Relaxed structures: SrLa2AlO

In SrLa2AlO, one O atom in 6 was replaced by B, N or Cl. All runs used one cell of 30 atoms, in which the atoms and the lattice relaxed.

SrLa2AlO (P2/m), relaxed in r2SCAN:
{"group": "P2/m", "cell": {"a": 5.064, "b": 5.081, "c": 5.066, "beta": 90.03}, "sites": [["Al", "1g", 0.5, 0, 0.5], ["La", "1e", 0.5, 0.5, 0], ["La", "1f", 0, 0.5, 0.5], ["O", "1b", 0, 0.5, 0], ["Sr", "1a", 0, 0, 0]]}

SrLa2AlO (P2/m), relaxed in PBEsol:
{"group": "P2/m", "cell": {"a": 4.99, "b": 5.023, "c": 4.992, "beta": 90.04}, "sites": [["Al", "1g", 0.5, 0, 0.5], ["La", "1e", 0.5, 0.5, 0], ["La", "1f", 0, 0.5, 0.5], ["O", "1b", 0, 0.5, 0], ["Sr", "1a", 0, 0, 0]]}

SrLa2AlO (P2/m), relaxed in r2SCAN+D4:
{"group": "P2/m", "cell": {"a": 5.051, "b": 5.064, "c": 5.053, "beta": 90.03}, "sites": [["Al", "1g", 0.5, 0, 0.5], ["La", "1e", 0.5, 0.5, 0], ["La", "1f", 0, 0.5, 0.5], ["O", "1b", 0, 0.5, 0], ["Sr", "1a", 0, 0, 0]]}

SrLa2AlO (started in P2/m), relaxed in HSE06:
{"group": "Pmmm", "cell": {"a": 5.061, "b": 5.062, "c": 5.074}, "sites": [["Al", "1f", 0.5, 0.5, 0], ["La", "1d", 0.5, 0, 0.5], ["La", "1g", 0, 0.5, 0.5], ["O", "1c", 0, 0, 0.5], ["Sr", "1a", 0, 0, 0]]}

B substituting for O in SrLa2AlO (P2/m), 1 in 6, relaxed in r2SCAN:
{"group": "C2/m", "cell": {"a": 14.522, "b": 10.281, "c": 11.467, "beta": 108.41}, "sites": [["Al", "4e", 0.25, 0.25, 0], ["Al", "8j", 0.0845, 0.2541, 0.3373], ["B", "2a", 0, 0, 0], ["La", "2c", 0, 0, 0.5], ["La", "2d", 0, 0.5, 0.5], ["La", "4i", 0.0831, 0, 0.8326], ["La", "4i", 0.0834, 0.5, 0.8332], ["La", "4i", 0.167, 0.5, 0.1697], ["La", "4i", 0.1671, 0, 0.1661], ["La", "4i", 0.2489, 0.5, 0.5023], ["O", "2b", 0, 0.5, 0], ["O", "4i", 0.1589, 0.5, 0.6621], ["O", "4i", 0.1705, 0, 0.656], ["Sr", "4g", 0, 0.2569, 0], ["Sr", "8j", 0.1665, 0.2494, 0.6668]]}

B substituting for O in SrLa2AlO (P2/m), 1 in 6, relaxed in PBEsol:
{"group": "C2/m", "cell": {"a": 14.292, "b": 10.163, "c": 11.287, "beta": 108.43}, "sites": [["Al", "4e", 0.25, 0.25, 0], ["Al", "8j", 0.0843, 0.2532, 0.3367], ["B", "2a", 0, 0, 0], ["La", "2c", 0, 0, 0.5], ["La", "2d", 0, 0.5, 0.5], ["La", "4i", 0.0831, 0.5, 0.8331], ["La", "4i", 0.084, 0, 0.831], ["La", "4i", 0.1669, 0.5, 0.1696], ["La", "4i", 0.1685, 0, 0.1677], ["La", "4i", 0.249, 0.5, 0.5022], ["O", "2b", 0, 0.5, 0], ["O", "4i", 0.1596, 0.5, 0.6627], ["O", "4i", 0.1702, 0, 0.6574], ["Sr", "4g", 0, 0.2563, 0], ["Sr", "8j", 0.1665, 0.2495, 0.6665]]}

B substituting for O in SrLa2AlO (P2/m), 1 in 6, relaxed in r2SCAN+D4:
{"group": "C2/m", "cell": {"a": 14.481, "b": 10.247, "c": 11.436, "beta": 108.42}, "sites": [["Al", "4e", 0.25, 0.25, 0], ["Al", "8j", 0.0844, 0.254, 0.3373], ["B", "2a", 0, 0, 0], ["La", "2c", 0, 0, 0.5], ["La", "2d", 0, 0.5, 0.5], ["La", "4i", 0.0833, 0, 0.8326], ["La", "4i", 0.0835, 0.5, 0.8333], ["La", "4i", 0.1669, 0.5, 0.1698], ["La", "4i", 0.1671, 0, 0.1662], ["La", "4i", 0.249, 0.5, 0.5025], ["O", "2b", 0, 0.5, 0], ["O", "4i", 0.159, 0.5, 0.6622], ["O", "4i", 0.1704, 0, 0.6561], ["Sr", "4g", 0, 0.2568, 0], ["Sr", "8j", 0.1665, 0.2494, 0.6668]]}

B substituting for O in SrLa2AlO (P2/m), 1 in 6, relaxed in HSE06:
{"group": "C2/m", "cell": {"a": 14.537, "b": 10.254, "c": 11.479, "beta": 108.4}, "sites": [["Al", "4e", 0.25, 0.25, 0], ["Al", "8j", 0.0845, 0.2541, 0.3373], ["B", "2a", 0, 0, 0], ["La", "2c", 0, 0, 0.5], ["La", "2d", 0, 0.5, 0.5], ["La", "4i", 0.083, 0, 0.8333], ["La", "4i", 0.0835, 0.5, 0.8334], ["La", "4i", 0.1666, 0.5, 0.1695], ["La", "4i", 0.1667, 0, 0.1654], ["La", "4i", 0.2488, 0.5, 0.5019], ["O", "2b", 0, 0.5, 0], ["O", "4i", 0.1584, 0.5, 0.6615], ["O", "4i", 0.1705, 0, 0.655], ["Sr", "4g", 0, 0.2564, 0], ["Sr", "8j", 0.1665, 0.2496, 0.6669]]}

N substituting for O in SrLa2AlO (P2/m), 1 in 6, relaxed in r2SCAN:
{"group": "C2/m", "cell": {"a": 14.346, "b": 10.204, "c": 11.344, "beta": 108.42}, "sites": [["Al", "4e", 0.25, 0.25, 0], ["Al", "8j", 0.0837, 0.2517, 0.3347], ["La", "2c", 0, 0, 0.5], ["La", "2d", 0, 0.5, 0.5], ["La", "4i", 0.0815, 0, 0.836], ["La", "4i", 0.0836, 0.5, 0.8333], ["La", "4i", 0.1635, 0, 0.1632], ["La", "4i", 0.1672, 0.5, 0.1677], ["La", "4i", 0.2499, 0, 0.4987], ["N", "2a", 0, 0, 0], ["O", "2b", 0, 0.5, 0], ["O", "4i", 0.1651, 0.5, 0.666], ["O", "4i", 0.1674, 0, 0.6643], ["Sr", "4g", 0, 0.2519, 0], ["Sr", "8j", 0.1669, 0.2498, 0.6675]]}

N substituting for O in SrLa2AlO (P2/m), 1 in 6, relaxed in PBEsol:
{"group": "C2/m", "cell": {"a": 14.137, "b": 10.087, "c": 11.182, "beta": 108.4}, "sites": [["Al", "4e", 0.25, 0.25, 0], ["Al", "8j", 0.0837, 0.2516, 0.3346], ["La", "2c", 0, 0, 0.5], ["La", "2d", 0, 0.5, 0.5], ["La", "4i", 0.0817, 0, 0.8357], ["La", "4i", 0.0836, 0.5, 0.8333], ["La", "4i", 0.1639, 0, 0.1636], ["La", "4i", 0.1671, 0.5, 0.1676], ["La", "4i", 0.25, 0.5, 0.5013], ["N", "2a", 0, 0, 0], ["O", "2b", 0, 0.5, 0], ["O", "4i", 0.1651, 0.5, 0.666], ["O", "4i", 0.1674, 0, 0.6644], ["Sr", "4g", 0, 0.2515, 0], ["Sr", "8j", 0.1668, 0.2499, 0.6674]]}

N substituting for O in SrLa2AlO (P2/m), 1 in 6, relaxed in r2SCAN+D4:
{"group": "C2/m", "cell": {"a": 14.309, "b": 10.171, "c": 11.315, "beta": 108.42}, "sites": [["Al", "4e", 0.25, 0.25, 0], ["Al", "8j", 0.0837, 0.2516, 0.3347], ["La", "2c", 0, 0, 0.5], ["La", "2d", 0, 0.5, 0.5], ["La", "4i", 0.0815, 0, 0.8359], ["La", "4i", 0.0836, 0.5, 0.8333], ["La", "4i", 0.1636, 0, 0.1633], ["La", "4i", 0.1672, 0.5, 0.1677], ["La", "4i", 0.2499, 0, 0.4987], ["N", "2a", 0, 0, 0], ["O", "2b", 0, 0.5, 0], ["O", "4i", 0.1651, 0.5, 0.666], ["O", "4i", 0.1674, 0, 0.6644], ["Sr", "4g", 0, 0.2518, 0], ["Sr", "8j", 0.1669, 0.2499, 0.6676]]}

N substituting for O in SrLa2AlO (P2/m), 1 in 6, relaxed in HSE06:
{"group": "C2/m", "cell": {"a": 14.342, "b": 10.184, "c": 11.337, "beta": 108.43}, "sites": [["Al", "4e", 0.25, 0.25, 0], ["Al", "8j", 0.0837, 0.2516, 0.3346], ["La", "2c", 0, 0, 0.5], ["La", "2d", 0, 0.5, 0.5], ["La", "4i", 0.0814, 0, 0.8361], ["La", "4i", 0.0836, 0.5, 0.8333], ["La", "4i", 0.1633, 0, 0.163], ["La", "4i", 0.1671, 0.5, 0.1677], ["La", "4i", 0.2499, 0, 0.4987], ["N", "2a", 0, 0, 0], ["O", "2b", 0, 0.5, 0], ["O", "4i", 0.1649, 0.5, 0.6659], ["O", "4i", 0.1675, 0, 0.6641], ["Sr", "4g", 0, 0.2517, 0], ["Sr", "8j", 0.1669, 0.2498, 0.6676]]}

Cl substituting for O in SrLa2AlO (P2/m), 1 in 6, relaxed in r2SCAN:
{"group": "C2/m", "cell": {"a": 14.511, "b": 10.291, "c": 11.475, "beta": 108.4}, "sites": [["Al", "4e", 0.25, 0.25, 0], ["Al", "8j", 0.0833, 0.2494, 0.3332], ["Cl", "2a", 0, 0, 0], ["La", "2c", 0, 0, 0.5], ["La", "2d", 0, 0.5, 0.5], ["La", "4i", 0.0804, 0.5, 0.8306], ["La", "4i", 0.09, 0, 0.8206], ["La", "4i", 0.1651, 0.5, 0.1694], ["La", "4i", 0.1798, 0, 0.1789], ["La", "4i", 0.2476, 0.5, 0.4974], ["O", "2b", 0, 0.5, 0], ["O", "4i", 0.1612, 0.5, 0.6621], ["O", "4i", 0.1697, 0, 0.661], ["Sr", "4g", 0, 0.2646, 0], ["Sr", "8j", 0.1656, 0.2499, 0.6625]]}

Cl substituting for O in SrLa2AlO (P2/m), 1 in 6, relaxed in PBEsol:
{"group": "C2/m", "cell": {"a": 14.297, "b": 10.168, "c": 11.309, "beta": 108.4}, "sites": [["Al", "4e", 0.25, 0.25, 0], ["Al", "8j", 0.0833, 0.2491, 0.333], ["Cl", "2a", 0, 0, 0], ["La", "2c", 0, 0, 0.5], ["La", "2d", 0, 0.5, 0.5], ["La", "4i", 0.0807, 0.5, 0.8309], ["La", "4i", 0.0902, 0, 0.8212], ["La", "4i", 0.1653, 0.5, 0.1692], ["La", "4i", 0.1796, 0, 0.1786], ["La", "4i", 0.2477, 0.5, 0.4978], ["O", "2b", 0, 0.5, 0], ["O", "4i", 0.1611, 0.5, 0.6623], ["O", "4i", 0.1698, 0, 0.661], ["Sr", "4g", 0, 0.2639, 0], ["Sr", "8j", 0.1656, 0.2498, 0.6625]]}

Cl substituting for O in SrLa2AlO (P2/m), 1 in 6, relaxed in r2SCAN+D4:
{"group": "C2/m", "cell": {"a": 14.474, "b": 10.257, "c": 11.445, "beta": 108.4}, "sites": [["Al", "4e", 0.25, 0.25, 0], ["Al", "8j", 0.0833, 0.2493, 0.3332], ["Cl", "2a", 0, 0, 0], ["La", "2c", 0, 0, 0.5], ["La", "2d", 0, 0.5, 0.5], ["La", "4i", 0.0805, 0.5, 0.8306], ["La", "4i", 0.09, 0, 0.8207], ["La", "4i", 0.1651, 0.5, 0.1694], ["La", "4i", 0.1797, 0, 0.1788], ["La", "4i", 0.2475, 0.5, 0.4975], ["O", "2b", 0, 0.5, 0], ["O", "4i", 0.1612, 0.5, 0.6621], ["O", "4i", 0.1697, 0, 0.661], ["Sr", "4g", 0, 0.2645, 0], ["Sr", "8j", 0.1656, 0.2499, 0.6625]]}

Cl substituting for O in SrLa2AlO (P2/m), 1 in 6, relaxed in HSE06:
{"group": "C2/m", "cell": {"a": 14.492, "b": 10.275, "c": 11.467, "beta": 108.41}, "sites": [["Al", "4e", 0.25, 0.25, 0], ["Al", "8j", 0.0833, 0.2495, 0.3332], ["Cl", "2a", 0, 0, 0], ["La", "2c", 0, 0, 0.5], ["La", "2d", 0, 0.5, 0.5], ["La", "4i", 0.0803, 0.5, 0.8304], ["La", "4i", 0.0891, 0, 0.8207], ["La", "4i", 0.1652, 0.5, 0.1696], ["La", "4i", 0.1789, 0, 0.1788], ["La", "4i", 0.2475, 0.5, 0.4969], ["O", "2b", 0, 0.5, 0], ["O", "4i", 0.1615, 0.5, 0.6622], ["O", "4i", 0.1693, 0, 0.6612], ["Sr", "4g", 0, 0.2647, 0], ["Sr", "8j", 0.1657, 0.25, 0.6628]]}
